Relaxed structures: AgCu2PS4

The amount of Pd in AgCu2PS4 was varied, by putting it in place of one Cu atom in cells of 64, 32 and 16 atoms. In each cell the atoms and the lattice relaxed.

Pd substituting for Cu in AgCu2PS4 (Pmn21), 6.25% Pd, spin-polarized, relaxed in r2SCAN:
64
Lattice="-7.631 -6.2272 -6.1773 7.5805 6.2895 -6.1788 7.6331 -6.2907 -6.1155" pbc="T T T"
S 5.903 -4.119 -16.171
S 9.243 -4.067 -16.154
P 7.604 -5.054 -15.406
Ag 3.725 -5.214 -15.332
S 7.599 -4.845 -13.329
S 2.116 -2.081 -13.15
S 2.169 -8.392 -13.12
S 5.481 -2.077 -13.118
S 9.866 -2.255 -12.92
S 3.794 -5.401 -12.829
Ag 7.762 -0.933 -12.487
P 3.794 -1.131 -12.366
P 3.827 -7.417 -12.299
Cu 1.879 -4.231 -12.34
Cu 5.686 -4.231 -12.254
Ag 0.031 -0.862 -12.307
Cu 1.909 -10.521 -12.235
Cu 9.546 -4.426 -12.211
P 11.493 -1.17 -12.239
S 3.761 -7.708 -10.258
S 3.814 -1.348 -10.3
S 11.458 -1.331 -10.177
S 1.632 -4.09 -10.07
S -1.75 -4.045 -10.061
S 5.883 2.137 -10.055
S 9.252 2.147 -10.075
S -0.156 -6.98 -9.993
S 5.885 -4.2 -9.974
S 9.275 -4.169 -9.969
S 7.611 -0.823 -9.892
S -0.014 -0.783 -9.801
P -0.076 -5.008 -9.329
Cu 5.75 -2.012 -9.258
P 7.574 1.187 -9.316
Cu -1.892 -8.239 -9.214
Ag 3.653 -5.426 -9.164
Ag -3.851 -5.304 -9.228
P 7.589 -5.114 -9.208
Cu 9.484 -1.986 -9.202
Cu -1.902 -1.915 -9.197
Cu 1.887 -1.945 -9.238
Ag 3.691 0.983 -9.248
Pd 1.599 -7.946 -8.837
S -0.047 -4.867 -7.246
S 7.593 1.383 -7.246
S 7.617 -4.903 -7.143
S 5.48 -2.163 -6.976
S 2.127 -2.125 -6.971
S 5.52 4.197 -6.96
S -2.111 -2.063 -6.941
S 3.812 -5.463 -6.656
S -3.827 -5.405 -6.716
S 3.827 0.813 -6.733
Ag 7.655 -0.983 -6.313
Cu 1.887 -4.286 -6.172
Cu -1.94 -4.227 -6.151
P 3.82 -1.198 -6.196
Cu 5.69 2.042 -6.164
Cu 5.698 -4.292 -6.084
Ag 0.044 -0.866 -6.143
S 3.81 -1.396 -4.126
S -0.018 -0.836 -3.629
Cu -1.929 -1.977 -3.077
Cu 1.88 -1.992 -3.062

Pd substituting for Cu in AgCu2PS4 (Pmn21), 6.25% Pd, spin-polarized, relaxed in PBEsol:
64
Lattice="-7.5003 -6.2166 -6.1482 7.4878 6.2279 -6.1442 7.5096 -6.2433 -6.1327" pbc="T T T"
S 9.177 -4.128 -16.161
S 5.82 -4.111 -16.149
P 7.509 -5.086 -15.388
Ag 3.734 -5.263 -15.33
S 7.506 -4.87 -13.306
S 2.1 -8.343 -13.078
S 2.059 -2.109 -13.087
S 5.44 -2.113 -13.08
S 3.761 -5.354 -12.876
S 9.555 -2.142 -12.944
Cu 1.902 -10.465 -12.252
P 3.806 -7.373 -12.32
Cu 1.888 -4.234 -12.266
P 3.75 -1.151 -12.322
P 11.244 -1.168 -12.255
Ag -0.006 -0.91 -12.263
Ag 7.488 -0.879 -12.259
Cu 9.402 -4.292 -12.214
Cu 5.621 -4.234 -12.233
S 3.82 -7.595 -10.274
S 3.758 -1.357 -10.244
S 11.276 -1.326 -10.176
S 5.775 -4.167 -9.981
S -1.717 -4.092 -10.023
S 1.663 -4.106 -10.026
S 9.178 -4.13 -9.979
S 5.788 2.097 -10.008
S 9.166 2.113 -10.021
S -0.056 -7.06 -9.865
S -0.004 -0.864 -9.8
S 7.504 -0.874 -9.789
P -0.034 -5.066 -9.269
Cu -1.866 -8.216 -9.182
Ag 3.635 -5.398 -9.152
Ag -3.768 -5.314 -9.195
P 7.488 -5.089 -9.219
Cu -1.859 -1.988 -9.184
Cu 1.865 -1.991 -9.192
Cu 5.644 -2.033 -9.197
Cu 9.378 -2.004 -9.17
Ag 3.698 0.904 -9.194
P 7.484 1.147 -9.243
Pd 1.856 -8.151 -9.098
S -0.005 -4.867 -7.187
S 7.49 1.361 -7.17
S 7.503 -4.894 -7.143
S -2.025 -2.108 -6.953
S 2.063 -2.118 -6.945
S 5.442 -2.127 -6.944
S 5.421 4.127 -6.932
S -3.747 -5.361 -6.729
S 3.754 -5.382 -6.695
S 3.753 0.855 -6.731
P 3.755 -1.164 -6.18
Ag 7.528 -0.919 -6.171
Cu -1.882 -4.23 -6.114
Cu 1.885 -4.241 -6.122
Cu 5.615 -4.243 -6.099
Ag 0.021 -0.882 -6.119
Cu 5.6 2.013 -6.119
S 3.75 -1.36 -4.099
S 0.008 -0.859 -3.655
Cu -1.837 -2.007 -3.041
Cu 1.863 -1.997 -3.04

Pd substituting for Cu in AgCu2PS4 (Pmn21), 6.25% Pd, spin-polarized, relaxed in HSE06:
64
Lattice="-7.6995 -6.2869 -6.2149 7.654 6.3523 -6.2257 7.6859 -6.3253 -6.1592" pbc="T T T"
S 5.966 -4.15 -16.261
S 9.297 -4.073 -16.235
Ag 3.762 -5.283 -15.456
P 7.659 -5.067 -15.508
S 7.655 -4.871 -13.445
S 2.192 -8.434 -13.191
S 2.15 -2.077 -13.216
S 5.498 -2.078 -13.194
S 9.944 -2.234 -13.002
S 3.82 -5.479 -12.93
P 3.822 -1.136 -12.451
Ag 7.774 -0.927 -12.532
P 3.843 -7.475 -12.388
Cu 1.898 -4.273 -12.419
Ag 0.025 -0.845 -12.41
Cu 1.921 -10.601 -12.309
Cu 9.618 -4.46 -12.298
Cu 5.719 -4.274 -12.341
P 11.58 -1.168 -12.342
S 3.778 -7.746 -10.353
S 3.837 -1.342 -10.395
S 11.556 -1.337 -10.292
S -0.151 -7.01 -10.066
S -1.737 -4.093 -10.109
S 1.633 -4.142 -10.113
S 5.967 2.161 -10.114
S 9.322 2.169 -10.125
S 5.965 -4.213 -10.028
S 9.333 -4.194 -10.024
S 7.675 -0.769 -9.946
S -0.007 -0.738 -9.883
P -0.069 -5.05 -9.393
P 7.648 1.225 -9.379
Cu -1.919 -8.293 -9.272
Ag 3.733 -5.451 -9.251
Ag -3.876 -5.359 -9.3
P 7.654 -5.127 -9.274
Cu 5.791 -1.986 -9.315
Cu 9.568 -1.967 -9.271
Cu -1.899 -1.911 -9.258
Cu 1.895 -1.947 -9.301
Ag 3.744 1 -9.332
Pd 1.587 -8.01 -8.892
S -0.04 -4.935 -7.324
S 7.661 1.415 -7.322
S 7.677 -4.919 -7.22
S 5.5 -2.158 -6.999
S -2.152 -2.073 -6.97
S 2.155 -2.119 -6.997
S 5.552 4.245 -6.99
S -3.862 -5.493 -6.766
S 3.854 0.787 -6.792
S 3.834 -5.544 -6.716
Ag 7.709 -0.952 -6.372
Cu -1.956 -4.283 -6.2
Cu 1.903 -4.321 -6.211
P 3.844 -1.203 -6.239
Ag 0.025 -0.864 -6.192
Cu 5.731 2.043 -6.206
Cu 5.731 -4.336 -6.127
S 3.835 -1.394 -4.183
S -0.019 -0.795 -3.658
Cu -1.944 -1.974 -3.098
Cu 1.89 -1.986 -3.079

Pd substituting for Cu in AgCu2PS4 (Pmn21), 12.5% Pd, spin-polarized, relaxed in r2SCAN (doubtful: the cells may differ in a second way, such as a distortion that only some of them made, so their differences needn't come from the stated change):
32
Lattice="0.0132 6.297 6.2511 -0.0234 -6.2668 6.2207 7.6065 0.0368 6.2298" pbc="T T T"
S 0.031 1.379 5.153
S 2.136 -2.09 5.41
S 3.817 0.88 5.629
Cu 1.918 -4.266 6.184
P 3.837 -1.141 6.16
Ag -0.007 -0.923 6.272
Cu 1.933 2.011 6.278
S 3.837 -1.303 8.204
S 3.842 4.972 8.346
S 1.612 -4.212 8.445
S 5.917 2.137 8.549
S 1.674 2.143 8.551
S 0.006 -0.816 8.788
S 7.572 -0.846 8.822
P 7.601 1.177 9.311
Cu 5.767 4.308 9.344
Ag 3.749 -5.244 9.352
Cu 5.652 -1.987 9.398
Ag 3.775 0.94 9.408
Cu 1.922 4.295 9.385
Pd 1.912 -2.028 9.49
S 7.587 -4.821 11.369
S 5.517 4.196 11.621
S 5.447 -2.083 11.683
S 2.053 -2.047 11.836
S 3.829 0.884 11.916
Cu 5.672 -4.245 12.496
P 3.781 -1.12 12.494
Cu 5.732 2.058 12.475
Ag 7.512 5.477 12.563
S 5.919 2.178 14.757
P 7.595 1.247 15.556

Pd substituting for Cu in AgCu2PS4 (Pmn21), 12.5% Pd, spin-polarized, relaxed in PBEsol:
32
Lattice="-0.0063 6.2426 6.1776 0.0099 -6.2402 6.1754 7.4901 -0.0089 6.1788" pbc="T T T"
P -0.001 1.136 3.05
S 0.014 1.361 5.129
S 2.084 -2.118 5.367
S 3.752 0.872 5.559
P 3.793 -1.151 6.111
Cu 1.901 -4.256 6.174
Ag 0.023 -0.897 6.183
Cu 1.895 1.965 6.242
S 3.797 -1.342 8.166
S 3.769 4.917 8.282
S 1.664 -4.158 8.409
S 1.675 2.11 8.477
S 5.779 2.073 8.473
S 7.478 -0.899 8.701
Ag 3.721 -5.28 9.281
Cu 5.608 -2.011 9.331
Ag 3.686 0.852 9.323
Cu 1.869 4.235 9.295
Cu 5.659 4.209 9.263
Pd 1.89 -1.992 9.374
S 7.486 -4.881 11.31
S 5.463 4.117 11.508
S 5.429 -2.12 11.582
S 2.037 -2.118 11.688
S 3.763 0.854 11.783
Cu 5.611 -4.251 12.402
P 3.74 -1.16 12.375
Cu 5.622 2.014 12.373
Ag 7.449 5.367 12.415
S 5.79 2.136 14.624
S 7.483 -0.851 14.821
P 7.46 1.153 15.408

Pd substituting for Cu in AgCu2PS4 (Pmn21), 12.5% Pd, spin-polarized, relaxed in HSE06 (doubtful: the cells may differ in a second way, such as a distortion that only some of them made, so their differences needn't come from the stated change):
32
Lattice="0.0294 6.3471 6.2951 -0.0398 -6.2916 6.2392 7.6971 0.069 6.261" pbc="T T T"
S -0.024 -4.876 5.134
S 0.039 1.405 5.157
S 2.18 -2.062 5.456
S 3.868 0.869 5.651
Cu 1.94 -4.285 6.188
P 3.876 -1.131 6.195
Cu 1.971 2.039 6.296
S 3.89 -1.283 8.231
S 3.903 5.024 8.369
S 1.584 -4.216 8.486
S 1.675 2.165 8.611
S 6.004 2.174 8.619
S 0.005 -0.78 8.838
S 7.671 -0.769 8.863
Ag 3.765 -5.271 9.368
Cu 5.747 -1.958 9.434
Ag 3.824 0.972 9.435
P 0.003 1.236 9.381
P 7.682 1.233 9.362
Cu 1.964 4.36 9.441
Cu 5.84 4.38 9.418
Pd 1.894 -2.027 9.537
S 5.571 4.27 11.72
S 5.489 -2.047 11.755
S 2.095 -1.987 11.908
S 3.882 0.891 11.967
Cu 5.723 -4.254 12.548
Cu 5.803 2.079 12.548
P 3.834 -1.092 12.55
Ag 7.679 -0.835 12.551
Ag 7.592 5.563 12.633
S 6.017 2.206 14.864

Pd substituting for Cu in AgCu2PS4 (Pmn21), 25% Pd, spin-polarized, relaxed in r2SCAN:
16
Lattice="-0.0924 0.1124 -6.1677 0.0975 -6.3322 0.1154 -7.6708 0.1185 -0.115" pbc="T T T"
Cu -5.762 -4.259 -6.159
Cu -1.945 -4.132 -6.074
P -3.757 -1.05 -6.146
S -3.822 -1.295 -4.108
S -6.046 -3.958 -3.914
S -0.137 -0.697 -3.878
S -1.767 -4.132 -3.783
P -0.044 -5.045 -3.092
Cu -1.868 -1.933 -3.075
Ag -4.126 -5.335 -2.957
Pd -6.047 -1.547 -2.802
S 0.024 -4.916 -0.999
S -2 -2.097 -0.783
S -5.299 -2.223 -0.734
S -3.709 -5.494 -0.458
Ag -7.352 -0.814 -0.366

Pd substituting for Cu in AgCu2PS4 (Pmn21), 25% Pd, spin-polarized, relaxed in PBEsol (doubtful: the cells may differ in a second way, such as a distortion that only some of them made, so their differences needn't come from the stated change):
16
Lattice="-0.0762 0.1004 -6.1101 0.0938 -6.2989 0.1024 -7.5159 0.1158 -0.096" pbc="T T T"
Cu -5.632 -4.224 -6.061
P -3.68 -1.039 -6.081
Cu -1.91 -4.112 -6.003
S -3.746 -1.307 -4.028
S -0.115 -0.714 -3.878
S -5.873 -3.932 -3.84
S -1.767 -4.101 -3.744
P -0.038 -5.038 -3.06
Cu -1.79 -1.926 -3.032
Ag -4.005 -5.345 -2.942
Pd -5.892 -1.595 -2.836
S 0.019 -4.895 -0.959
S -1.937 -2.101 -0.769
S -5.235 -2.211 -0.727
S -3.651 -5.433 -0.486
Ag -7.219 -0.801 -0.388

Pd substituting for Cu in AgCu2PS4 (Pmn21), 25% Pd, spin-polarized, relaxed in HSE06:
16
Lattice="-0.0901 0.1069 -6.2227 0.0522 -6.3943 0.1103 -7.6964 0.0642 -0.1138" pbc="T T T"
Cu -5.816 -4.349 -6.203
P -3.807 -1.097 -6.213
Cu -1.993 -4.229 -6.137
S -3.87 -1.318 -4.176
S -6.09 -4.071 -3.922
S -0.136 -0.673 -3.897
S -1.76 -4.176 -3.812
P -0.056 -5.099 -3.116
Cu -1.901 -1.946 -3.097
Ag -4.047 -5.379 -3.025
Pd -6.07 -1.602 -2.831
S 0.002 -4.994 -1.04
S -2.06 -2.142 -0.773
S -5.345 -2.259 -0.735
S -3.771 -5.622 -0.488
Ag -7.46 -0.893 -0.337
